Trigonal Fe3Pd from first principles

This crystal was derived from Co3Pd (P-3m1; itself made from Co by substitution) by replacing Co by Fe.

Structure relaxed by PBEsol in the program VASP. Relaxed separately: the machine-learned potential PET-OMat-S.

Computing times, on virtual CPUs of a shared server
Method | k-points | One run
PBEsol (VASP) | 13×13×1 | 4.1 min on 16 CPUs
PET-OMat-S | n/a | under 1 s on 1 CPU
One run is the wall time to compute the 16-atom cell from scratch, at fixed geometry with those k-points, plus any analysis of its bands, orbitals and charges, which differs between methods.

The density of states is a broadened average over interpolated bands, and can be 20% or more from the value at the Fermi level itself. The spins were started parallel, and another order may lie lower.

Formation energy (eV/atom): PBEsol gives 0.180, PET-OMat-S gives 0.081
Spin moment per atom (μB): PBEsol gives 2.08
Volume per atom (Å³): PBEsol gives 12.43, PET-OMat-S gives 11.97
Bulk modulus (GPa): PET-OMat-S gives 141
Density of states within 0.4 eV of E_F (states/eV per atom): PBEsol gives 1.25

It has no band gap in PBEsol, and the states at the Fermi level are mainly Fe d. PBEsol in the program Quantum ESPRESSO has no result, as it failed a test of convergence.

At 0 K, PET-OMat-S finds no imaginary vibration at the zone centre. In PBEsol it is unstable against its elements.

The crystal is trigonal (P-3m1). Its primitive cell in POSCAR format:
Fe3Pd
1.0
0 2.2556 1.3023
0 -2.2556 1.3023
33.8544 0 0
Fe Pd
12 4
Direct
0.3333 0.6667 0.7119
0.6667 0.3333 0.7729
0.6667 0.3333 0.9015
0.3333 0.6667 0.0985
0.3333 0.6667 0.2271
0.6667 0.3333 0.2881
0.3333 0.6667 0.3487
0.6667 0.3333 0.4092
0.3333 0.6667 0.4697
0.6667 0.3333 0.5303
0.3333 0.6667 0.5908
0.6667 0.3333 0.6513
0.3333 0.6667 0.8371
0.3333 0.6667 0.9644
0.6667 0.3333 0.0356
0.6667 0.3333 0.1629